Relaxed structures: Ta4W3Al

In Ta4W3Al, every Ta atom was replaced by Ti, Nb or Mo. Each began in the structure of Ta4W3Al, and the atoms and the lattice relaxed within its symmetry.

Ta4W3Al (Pmmm), relaxed in PBEsol (our DFT code):
{"group": "Pmmm", "cell": {"a": 3.259, "b": 4.481, "c": 9.049}, "sites": [["Al", "1h", 0.5, 0.5, 0.5], ["Ta", "1a", 0, 0, 0], ["Ta", "1c", 0, 0, 0.5], ["Ta", "2r", 0, 0.5, 0.2468], ["W", "1f", 0.5, 0.5, 0], ["W", "2s", 0.5, 0, 0.2573]]}

Ta4W3Al (Pmmm), relaxed in SOGGA (VASP):
{"group": "Pmmm", "cell": {"a": 3.255, "b": 4.478, "c": 9.033}, "sites": [["Al", "1h", 0.5, 0.5, 0.5], ["Ta", "1a", 0, 0, 0], ["Ta", "1c", 0, 0, 0.5], ["Ta", "2r", 0, 0.5, 0.247], ["W", "1f", 0.5, 0.5, 0], ["W", "2s", 0.5, 0, 0.257]]}

Ta4W3Al (Pmmm), relaxed in optB86b-vdW (VASP):
{"group": "Pmmm", "cell": {"a": 3.279, "b": 4.503, "c": 9.094}, "sites": [["Al", "1h", 0.5, 0.5, 0.5], ["Ta", "1a", 0, 0, 0], ["Ta", "1c", 0, 0, 0.5], ["Ta", "2r", 0, 0.5, 0.247], ["W", "1f", 0.5, 0.5, 0], ["W", "2s", 0.5, 0, 0.2574]]}

Ta4W3Al (Pmmm), relaxed in r2SCAN+SOC (our DFT code):
{"group": "Pmmm", "cell": {"a": 3.284, "b": 4.506, "c": 9.085}, "sites": [["Al", "1h", 0.5, 0.5, 0.5], ["Ta", "1a", 0, 0, 0], ["Ta", "1c", 0, 0, 0.5], ["Ta", "2r", 0, 0.5, 0.2469], ["W", "1f", 0.5, 0.5, 0], ["W", "2s", 0.5, 0, 0.2577]]}

Ta4W3Al (Pmmm), relaxed in HSE06 (our DFT code):
{"group": "Pmmm", "cell": {"a": 3.274, "b": 4.508, "c": 9.1}, "sites": [["Al", "1h", 0.5, 0.5, 0.5], ["Ta", "1a", 0, 0, 0], ["Ta", "1c", 0, 0, 0.5], ["Ta", "2r", 0, 0.5, 0.2465], ["W", "1f", 0.5, 0.5, 0], ["W", "2s", 0.5, 0, 0.2584]]}

Ti4W3Al (Pmmm), relaxed in PBEsol (our DFT code):
{"group": "Pmmm", "cell": {"a": 3.199, "b": 4.493, "c": 8.684}, "sites": [["Al", "1h", 0.5, 0.5, 0.5], ["Ti", "1a", 0, 0, 0], ["Ti", "1c", 0, 0, 0.5], ["Ti", "2r", 0, 0.5, 0.2393], ["W", "1f", 0.5, 0.5, 0], ["W", "2s", 0.5, 0, 0.2533]]}

Ti4W3Al (Pmmm), relaxed in r2SCAN+SOC (our DFT code):
{"group": "Pmmm", "cell": {"a": 3.223, "b": 4.537, "c": 8.734}, "sites": [["Al", "1h", 0.5, 0.5, 0.5], ["Ti", "1a", 0, 0, 0], ["Ti", "1c", 0, 0, 0.5], ["Ti", "2r", 0, 0.5, 0.239], ["W", "1f", 0.5, 0.5, 0], ["W", "2s", 0.5, 0, 0.2531]]}

Ti4W3Al (Pmmm), relaxed in HSE06 (our DFT code):
{"group": "Pmmm", "cell": {"a": 3.215, "b": 4.558, "c": 8.691}, "sites": [["Al", "1h", 0.5, 0.5, 0.5], ["Ti", "1a", 0, 0, 0], ["Ti", "1c", 0, 0, 0.5], ["Ti", "2r", 0, 0.5, 0.2373], ["W", "1f", 0.5, 0.5, 0], ["W", "2s", 0.5, 0, 0.2536]]}

Nb4W3Al (Pmmm), relaxed in PBEsol (our DFT code):
{"group": "Pmmm", "cell": {"a": 3.254, "b": 4.481, "c": 9.052}, "sites": [["Al", "1h", 0.5, 0.5, 0.5], ["Nb", "1a", 0, 0, 0], ["Nb", "1c", 0, 0, 0.5], ["Nb", "2r", 0, 0.5, 0.2465], ["W", "1f", 0.5, 0.5, 0], ["W", "2s", 0.5, 0, 0.256]]}

Nb4W3Al (Pmmm), relaxed in r2SCAN+SOC (our DFT code):
{"group": "Pmmm", "cell": {"a": 3.277, "b": 4.509, "c": 9.122}, "sites": [["Al", "1h", 0.5, 0.5, 0.5], ["Nb", "1a", 0, 0, 0], ["Nb", "1c", 0, 0, 0.5], ["Nb", "2r", 0, 0.5, 0.2468], ["W", "1f", 0.5, 0.5, 0], ["W", "2s", 0.5, 0, 0.2568]]}

Nb4W3Al (Pmmm), relaxed in HSE06 (our DFT code):
{"group": "Pmmm", "cell": {"a": 3.269, "b": 4.48, "c": 9.126}, "sites": [["Al", "1h", 0.5, 0.5, 0.5], ["Nb", "1a", 0, 0, 0], ["Nb", "1c", 0, 0, 0.5], ["Nb", "2r", 0, 0.5, 0.2469], ["W", "1f", 0.5, 0.5, 0], ["W", "2s", 0.5, 0, 0.2579]]}

Mo4W3Al (Pmmm), relaxed in PBEsol (our DFT code):
{"group": "Pmmm", "cell": {"a": 3.153, "b": 4.418, "c": 8.817}, "sites": [["Al", "1h", 0.5, 0.5, 0.5], ["Mo", "1a", 0, 0, 0], ["Mo", "1c", 0, 0, 0.5], ["Mo", "2r", 0, 0.5, 0.246], ["W", "1f", 0.5, 0.5, 0], ["W", "2s", 0.5, 0, 0.2557]]}

Mo4W3Al (Pmmm), relaxed in SOGGA (VASP):
{"group": "Pmmm", "cell": {"a": 3.148, "b": 4.412, "c": 8.804}, "sites": [["Al", "1h", 0.5, 0.5, 0.5], ["Mo", "1a", 0, 0, 0], ["Mo", "1c", 0, 0, 0.5], ["Mo", "2r", 0, 0.5, 0.2462], ["W", "1f", 0.5, 0.5, 0], ["W", "2s", 0.5, 0, 0.2555]]}

Mo4W3Al (Pmmm), relaxed in optB86b-vdW (VASP):
{"group": "Pmmm", "cell": {"a": 3.171, "b": 4.441, "c": 8.862}, "sites": [["Al", "1h", 0.5, 0.5, 0.5], ["Mo", "1a", 0, 0, 0], ["Mo", "1c", 0, 0, 0.5], ["Mo", "2r", 0, 0.5, 0.2462], ["W", "1f", 0.5, 0.5, 0], ["W", "2s", 0.5, 0, 0.2557]]}

Mo4W3Al (Pmmm), relaxed in r2SCAN+SOC (our DFT code):
{"group": "Pmmm", "cell": {"a": 3.172, "b": 4.443, "c": 8.86}, "sites": [["Al", "1h", 0.5, 0.5, 0.5], ["Mo", "1a", 0, 0, 0], ["Mo", "1c", 0, 0, 0.5], ["Mo", "2r", 0, 0.5, 0.246], ["W", "1f", 0.5, 0.5, 0], ["W", "2s", 0.5, 0, 0.2559]]}

Mo4W3Al (Pmmm), relaxed in HSE06 (our DFT code):
{"group": "Pmmm", "cell": {"a": 3.159, "b": 4.427, "c": 8.836}, "sites": [["Al", "1h", 0.5, 0.5, 0.5], ["Mo", "1a", 0, 0, 0], ["Mo", "1c", 0, 0, 0.5], ["Mo", "2r", 0, 0.5, 0.2462], ["W", "1f", 0.5, 0.5, 0], ["W", "2s", 0.5, 0, 0.2561]]}

Mo4W3Al (Pmmm), held on the lattice of Ta4W3Al, relaxed in r2SCAN (our DFT code):
{"group": "Pmmm", "cell": {"a": 3.283, "b": 4.503, "c": 9.095}, "sites": [["Al", "1h", 0.5, 0.5, 0.5], ["Mo", "1a", 0, 0, 0], ["Mo", "1c", 0, 0, 0.5], ["Mo", "2r", 0, 0.5, 0.2438], ["W", "1f", 0.5, 0.5, 0], ["W", "2s", 0.5, 0, 0.256]]}

Mo4W3Al (Pmmm), held on the lattice of Ta4W3Al, relaxed in PBEsol (our DFT code):
{"group": "Pmmm", "cell": {"a": 3.259, "b": 4.481, "c": 9.049}, "sites": [["Al", "1h", 0.5, 0.5, 0.5], ["Mo", "1a", 0, 0, 0], ["Mo", "1c", 0, 0, 0.5], ["Mo", "2r", 0, 0.5, 0.2435], ["W", "1f", 0.5, 0.5, 0], ["W", "2s", 0.5, 0, 0.2556]]}

Mo4W3Al (Pmmm), held on the lattice of Ta4W3Al, relaxed in r2SCAN+SOC (our DFT code):
{"group": "Pmmm", "cell": {"a": 3.284, "b": 4.506, "c": 9.085}, "sites": [["Al", "1h", 0.5, 0.5, 0.5], ["Mo", "1a", 0, 0, 0], ["Mo", "1c", 0, 0, 0.5], ["Mo", "2r", 0, 0.5, 0.2437], ["W", "1f", 0.5, 0.5, 0], ["W", "2s", 0.5, 0, 0.2559]]}

Mo4W3Al (Pmmm), held on the lattice of Ta4W3Al, relaxed in HSE06 (our DFT code):
{"group": "Pmmm", "cell": {"a": 3.274, "b": 4.508, "c": 9.1}, "sites": [["Al", "1h", 0.5, 0.5, 0.5], ["Mo", "1a", 0, 0, 0], ["Mo", "1c", 0, 0, 0.5], ["Mo", "2r", 0, 0.5, 0.2434], ["W", "1f", 0.5, 0.5, 0], ["W", "2s", 0.5, 0, 0.2559]]}
